Relaxed structures: Nb6C5

Biaxial strain was applied to Nb6C5 in the (001) plane. Positive strain is tensile. The atoms and the rest of the lattice relaxed, so that the only stress is the imposed one.

Nb6C5 (C2/m), -2.4% biaxial strain in the (001) plane, relaxed in PBEsol (GPAW):
{"group": "C2/m", "cell": {"a": 5.31, "b": 9.177, "c": 5.498, "beta": 108.91}, "sites": [["C", "2d", 0, 0.5, 0.5], ["C", "4g", 0, 0.3352, 0], ["C", "4h", 0, 0.1676, 0.5], ["Nb", "4i", 0.2383, 0.5, 0.2603], ["Nb", "8j", 0.2435, 0.3257, 0.7466]]}

Nb6C5 (C2/m), -1.2% biaxial strain in the (001) plane, relaxed in PBEsol (GPAW):
{"group": "C2/m", "cell": {"a": 5.376, "b": 9.29, "c": 5.464, "beta": 109.28}, "sites": [["C", "2d", 0, 0.5, 0.5], ["C", "4g", 0, 0.3352, 0], ["C", "4h", 0, 0.1672, 0.5], ["Nb", "4i", 0.2374, 0.5, 0.2617], ["Nb", "8j", 0.2425, 0.3249, 0.7465]]}

Nb6C5 (C2/m), +1.2% biaxial strain in the (001) plane, relaxed in PBEsol (GPAW):
{"group": "C2/m", "cell": {"a": 5.506, "b": 9.515, "c": 5.4, "beta": 110.01}, "sites": [["C", "2d", 0, 0.5, 0.5], ["C", "4g", 0, 0.3351, 0], ["C", "4h", 0, 0.1662, 0.5], ["Nb", "4i", 0.2355, 0.5, 0.2649], ["Nb", "8j", 0.2401, 0.3231, 0.7461]]}

Nb6C5 (C2/m), +2.4% biaxial strain in the (001) plane, relaxed in PBEsol (GPAW):
{"group": "C2/m", "cell": {"a": 5.572, "b": 9.628, "c": 5.371, "beta": 110.38}, "sites": [["C", "2d", 0, 0.5, 0.5], ["C", "4g", 0, 0.335, 0], ["C", "4h", 0, 0.1656, 0.5], ["Nb", "4i", 0.2343, 0.5, 0.2667], ["Nb", "8j", 0.2388, 0.3222, 0.746]]}

Nb6C5 (C2/m), +2.4% biaxial strain in the (001) plane, other dimensions held, relaxed in PBEsol (GPAW):
{"group": "C2/m", "cell": {"a": 5.572, "b": 9.628, "c": 5.445, "beta": 110.08}, "sites": [["C", "2d", 0, 0.5, 0.5], ["C", "4g", 0, 0.3348, 0], ["C", "4h", 0, 0.1656, 0.5], ["Nb", "4i", 0.2332, 0.5, 0.2675], ["Nb", "8j", 0.2377, 0.3213, 0.7454]]}
